Relaxed structures: Ag2TiSeTe2

In Ag2TiSeTe2, a fraction x of the Se atoms was replaced by S. Every composition used one cell of 12 atoms with 2 of these sites, and the atoms and the lattice relaxed.

Ag2TiSeTe2 (Cmc21), relaxed in BEEF-vdW (VASP):
{"group": "Cmc2_1", "cell": {"a": 13.304, "b": 7.553, "c": 7.405}, "sites": [["Ag", "8b", 0.1577, 0.1743, 0.9927], ["Se", "4a", 0, 0.346, 0.167], ["Te", "8b", 0.1551, 0.1842, 0.6131], ["Ti", "4a", 0, 0.3653, 0.5048]]}

Ag2TiSeTe2 (Cmc21), relaxed in r2SCAN+SOC (our DFT code):
{"group": "Cmc2_1", "cell": {"a": 13.068, "b": 7.384, "c": 7.296}, "sites": [["Ag", "8b", 0.1562, 0.1777, 0.9918], ["Se", "4a", 0, 0.3412, 0.1662], ["Te", "8b", 0.157, 0.1817, 0.6141], ["Ti", "4a", 0, 0.3652, 0.5054]]}

Ag2TiSeTe2 (Cmc21), relaxed in HISS+SOC (our DFT code):
{"group": "Cmc2_1", "cell": {"a": 13.058, "b": 7.472, "c": 7.278}, "sites": [["Ag", "8b", 0.1567, 0.171, 0.9948], ["Se", "4a", 0, 0.3477, 0.1633], ["Te", "8b", 0.1553, 0.1858, 0.6136], ["Ti", "4a", 0, 0.3638, 0.5033]]}

Ag2TiSeTe2 (Cmc21), relaxed in LDA (CP2K):
{"group": "Cmc2_1", "cell": {"a": 12.779, "b": 7.029, "c": 7.234}, "sites": [["Ag", "8b", 0.152, 0.1907, 0.4842], ["Se", "4a", 0, 0.324, 0.6791], ["Te", "8b", 0.1584, 0.1797, 0.1121], ["Ti", "4a", 0, 0.3777, 0.0114]]}

Ag4Ti2SeSTe4 (Cm), relaxed in PBEsol (our DFT code):
{"group": "Cm", "cell": {"a": 6.929, "b": 12.94, "c": 7.194, "beta": 90.58}, "sites": [["Ag", "4b", 0.1864, 0.1484, 0.9946], ["Ag", "4b", 0.3168, 0.3434, 0.4865], ["S", "2a", 0.3186, 0, 0.1738], ["Se", "2a", 0.1872, 0.5, 0.6727], ["Te", "4b", 0.1938, 0.1555, 0.6184], ["Te", "4b", 0.3053, 0.3427, 0.1119], ["Ti", "2a", 0.1027, 0.5, 0.0043], ["Ti", "2a", 0.3868, 0, 0.493]]}

Ag4Ti2SeSTe4 (Cm), relaxed in BEEF-vdW (VASP):
{"group": "Cm", "cell": {"a": 7.469, "b": 13.27, "c": 7.313, "beta": 90.06}, "sites": [["Ag", "4b", 0.1778, 0.1572, 0.4919], ["Ag", "4b", 0.3174, 0.3503, 0.9992], ["S", "2a", 0.1482, 0.5, 0.1693], ["Se", "2a", 0.349, 0, 0.667], ["Te", "4b", 0.1855, 0.1557, 0.1089], ["Te", "4b", 0.316, 0.3456, 0.6136], ["Ti", "2a", 0.1353, 0.5, 0.4944], ["Ti", "2a", 0.374, 0, 0.0087]]}

Ag4Ti2SeSTe4 (Cm), relaxed in r2SCAN+SOC (our DFT code):
{"group": "Cm", "cell": {"a": 7.289, "b": 13.033, "c": 7.221, "beta": 90.02}, "sites": [["Ag", "4b", 0.1817, 0.1554, 0.4899], ["Ag", "4b", 0.3136, 0.3527, 0.9972], ["S", "2a", 0.1541, 0.5, 0.1697], ["Se", "2a", 0.3431, 0, 0.6677], ["Te", "4b", 0.1833, 0.1579, 0.1097], ["Te", "4b", 0.3183, 0.3436, 0.6148], ["Ti", "2a", 0.1346, 0.5, 0.4964], ["Ti", "2a", 0.3742, 0, 0.0098]]}

Ag4Ti2SeSTe4 (Cm), relaxed in HSE06 (our DFT code):
{"group": "Cm", "cell": {"a": 7.375, "b": 13.079, "c": 7.21, "beta": 90.02}, "sites": [["Ag", "4b", 0.1757, 0.1565, 0.4932], ["Ag", "4b", 0.3199, 0.3507, 0.0002], ["S", "2a", 0.1495, 0.5, 0.1667], ["Se", "2a", 0.3477, 0, 0.6648], ["Te", "4b", 0.1873, 0.1559, 0.1093], ["Te", "4b", 0.3141, 0.3454, 0.614], ["Ti", "2a", 0.1353, 0.5, 0.494], ["Ti", "2a", 0.3735, 0, 0.0077]]}

Ag4Ti2SeSTe4 (Cm), relaxed in HISS+SOC (our DFT code):
{"group": "Cm", "cell": {"a": 7.393, "b": 13.036, "c": 7.194, "beta": 90.06}, "sites": [["Ag", "4b", 0.1729, 0.1566, 0.4945], ["Ag", "4b", 0.3227, 0.3505, 0.0012], ["S", "2a", 0.1475, 0.5, 0.1651], ["Se", "2a", 0.3495, 0, 0.6629], ["Te", "4b", 0.1885, 0.1556, 0.1098], ["Te", "4b", 0.313, 0.3457, 0.6143], ["Ti", "2a", 0.1357, 0.5, 0.4928], ["Ti", "2a", 0.373, 0, 0.0063]]}

Ag2TiSTe2 (Cmc21), relaxed in PBEsol (our DFT code) (doubtful: a reported test of magnetic order or of stability may not show what is said of it):
{"group": "Cmc2_1", "cell": {"a": 13.247, "b": 6.63, "c": 6.154}, "sites": [["Ag", "8b", 0.1467, 0.0857, 0.0117], ["S", "4a", 0, 0.2359, 0.201], ["Te", "8b", 0.1508, 0.3192, 0.6294], ["Ti", "4a", 0, 0.4419, 0.9001]]}

Ag2TiSTe2 (Cmc21), relaxed in HSE06 (our DFT code) (doubtful: a reported test of magnetic order or of stability may not show what is said of it):
{"group": "Cmc2_1", "cell": {"a": 13.425, "b": 6.827, "c": 6.326}, "sites": [["Ag", "8b", 0.1509, 0.0841, 0.0197], ["S", "4a", 0, 0.2492, 0.1845], ["Te", "8b", 0.1469, 0.3151, 0.6332], ["Ti", "4a", 0, 0.4468, 0.8931]]}

Ag2TiSTe2 (Cmc21), relaxed in LDA (CP2K) (doubtful: a reported test of magnetic order or of stability may not show what is said of it):
{"group": "Cmc2_1", "cell": {"a": 13.152, "b": 6.615, "c": 6.11}, "sites": [["Ag", "8b", 0.1455, 0.0839, 0.0127], ["S", "4a", 0, 0.2374, 0.2007], ["Te", "8b", 0.1512, 0.3207, 0.6288], ["Ti", "4a", 0, 0.4411, 0.8995]]}
